CaLaFeTiO6 (F-43m)

This crystal was modelled from BaLaFeTiO6 (F-43m) by replacing Ba by Ca.

VASP relaxed the cell in r2SCAN, with PBE PAW potentials (O, Ca_sv, Ti_sv, Fe, La), a 520 eV cutoff, Gaussian smearing of 0.1 eV. That geometry also served for SCAN (VASP). A copy was also relaxed with PBEsol (VASP) and the machine-learned potential MACE-MPA-0.

Computing times, on virtual CPUs of a shared Intel Xeon server
Method | k-points | One run
r2SCAN (VASP) | 7×7×7 | 5 min on 2 CPUs
PBEsol (VASP) | 7×7×7 | 3.9 min on 1 CPU
SCAN (VASP) | 7×7×7 | 13 min on 1 CPU
MACE-MPA-0 | n/a | under 1 s on 1 CPU
One run is the wall time to compute the 10-atom cell from scratch, at fixed geometry with those k-points, plus any analysis of its bands, orbitals and charges, which differs between methods.

A machine-learned potential finds that this structure, once disturbed, distorts and gains at least 42 meV per atom. The density of states is a broadened average over interpolated bands, and can be 20% or more from the value at the Fermi level itself. The spins were started parallel, and another order may lie lower. A review of the runs doubts the band gap, density of states and spin moment per atom from SCAN (VASP), as the run may have ended in a false, metastable or unconverged electronic or spin state.

Property | Method and value
Band gap (eV) | r2SCAN gives 0.79, PBEsol gives 0.00, SCAN gives 0.00
Formation energy (eV/atom) | r2SCAN gives −3.077
Spin moment per atom (μB) | r2SCAN gives 0.50, PBEsol gives 0.10, SCAN gives 0.23
Volume per atom (Å³) | r2SCAN gives 11.79, MACE-MPA-0 gives 11.90
Density of states at E_F (states/eV per atom) | PBEsol gives 0.38, SCAN gives 0.62

In r2SCAN the valence edge is mainly O p and Fe d; the conduction edge is mainly Fe d and Ti d.

A sample of this composition has been made, with a cell that fits Pnma (Moustafa et al., 2004).

At 0 K, MACE-MPA-0 finds it unstable, with imaginary vibration at the zone centre (down to 212i cm⁻¹).

{"space_group": "F-43m (No. 216)", "abc_angstrom": [7.784, 7.784, 7.784], "angles": [90, 90, 90], "sites": [["O", "24f", 0, 0, 0.2523], ["Ti", "4b", 0, 0, 0.5], ["Fe", "4a", 0, 0, 0], ["Ca", "4d", 0.25, 0.25, 0.75], ["La", "4c", 0.25, 0.25, 0.25]]}